Hexagonal Ta2AlN from first principles

Ta2AlN was built from Ta2GaN (P63/mmc) by replacing Ga by Al.

Our DFT code relaxed the cell in r2SCAN, with our DFT code's soft PAW datasets, plane waves to 500 eV, Gaussian smearing of 0.1 eV. A copy was also relaxed with the hybrid HSE06 (our DFT code) and PBEsol (our DFT code).

Computing times, on virtual CPUs of a shared AMD EPYC server
Method | k-points | One run
r2SCAN (our DFT code) | 14×14×3 | 27 s on 1 CPU
PBEsol (our DFT code) | 14×14×3 | 17 s on 1 CPU
r2SCAN+SOC (our DFT code) | 14×14×3 | 48 s on 1 CPU
mBEEF (VASP) | 14×14×3 | not given
HSE06 (our DFT code) | 11×11×3 | 27 s on 4 CPUs
HISS (our DFT code) | 11×11×3 | 36 s on 4 CPUs
One run is the wall time to compute the 8-atom cell from scratch, at fixed geometry with those k-points, plus any analysis of its bands, orbitals and charges, which differs between methods.

The resistivity is only the part that phonons cause in a perfect, ordered crystal, by the Boltzmann equation with harmonic phonons and no thermal expansion. In tests, half of 74 compounds measured 1.1 to 2 times r2SCAN's value, or 1.2 to 2.1 times PBEsol's, in part from their defects. A quarter measured more, carbides often several times as much, and a few about a third less than was computed. Spin-orbit coupling is left out, and can matter with Ta: in tests with Ta, W, Re, Ir and Pt, leaving it out put the resistivity 4 to 36% low. The mean over directions is the inverse of the mean conductivity, and is near a polycrystal's value. HSE06 tends to make a metal's bands too wide and its moments too large, so a GGA is often nearer to measurement.

The crystal is hexagonal (P63/mmc). Its primitive cell in extended XYZ format, in Å:
8
Lattice="2.9558 0 0 -1.4779 2.5598 0 0 0 14.4987" pbc="T T T"
N 0 0 0
N 0 0 7.249
Al 0 1.707 3.625
Al 1.478 0.853 10.874
Ta 0 1.707 8.635
Ta 1.478 0.853 5.864
Ta 1.478 0.853 1.385
Ta 0 1.707 13.113

At 0 K, r2SCAN finds no imaginary vibration in a supercell of 400 atoms.

Property | r2SCAN | HSE06 | PBEsol
Formation energy (eV/atom) | −0.756 | −0.748 | −0.754
Volume per atom (Å³) | 13.71 | 13.64 | 13.57
Resistivity from phonons at 300 K (mean over directions), in μΩ cm | 31.4 | n/a | 29.2
Bulk modulus (GPa) | n/a | 235 | 228

It has no band gap in r2SCAN, and the states at the Fermi level are mainly Ta d. It has none in HSE06 or HISS either.